Crystal record: Y2Au2MgSn (P3m1)

Y2Au2MgSn was derived from YAgSn (P63mc) by making a 1 + 1 superlattice of Sn and Mg (0001) planes, then replacing Ag by Au.

Method
We optimised the atoms and lattice with plane-wave PBE in VASP, keeping the symmetry. We then ran r2SCAN (GPAW) on the result. For comparison we relaxed it with the machine-learned potential PET-OMat-S and revPBE (GPAW).

Computing times, on virtual CPUs of a shared server
Method | k-points | One run
PBE (VASP) | 8×8×5 | not given
revPBE (GPAW) | 8×8×5 | 2.1 min on 2 CPUs
r2SCAN (GPAW) | 8×8×5 | 2.4 min on 8 CPUs
PET-OMat-S | n/a | under 1 s on 1 CPU
One run is the wall time to compute the 6-atom cell from scratch, at fixed geometry with those k-points, plus any analysis of its bands, orbitals and charges, which differs between methods.

The density of states is a broadened average over interpolated bands, and can be 20% or more from the value at the Fermi level itself.

Structure
{"space_group": "P3m1 (No. 156)", "abc_angstrom": [4.662, 4.662, 7.625], "angles": [90, 90, 120], "sites": [["Y", "1a", 0, 0, 0.9982], ["Y", "1a", 0, 0, 0.4907], ["Au", "1c", 0.6667, 0.3333, 0.3292], ["Au", "1b", 0.3333, 0.6667, 0.8005], ["Mg", "1c", 0.6667, 0.3333, 0.7211], ["Sn", "1b", 0.3333, 0.6667, 0.2182]]}

Properties
Property | Method and value
Formation energy (eV/atom) | PBE gives −0.689, PET-OMat-S gives −0.696, revPBE gives −0.685
Volume per atom (Å³) | PBE gives 23.92, PET-OMat-S gives 23.91, revPBE gives 24.42
Bulk modulus (GPa) | PET-OMat-S gives 64
Density of states at E_F (states/eV per atom) | PBE gives 0.78, r2SCAN gives 0.71, revPBE gives 0.78

It has no band gap in PBE.

Stability
At 0 K, PET-OMat-S finds no imaginary vibration in a supercell of 48 atoms.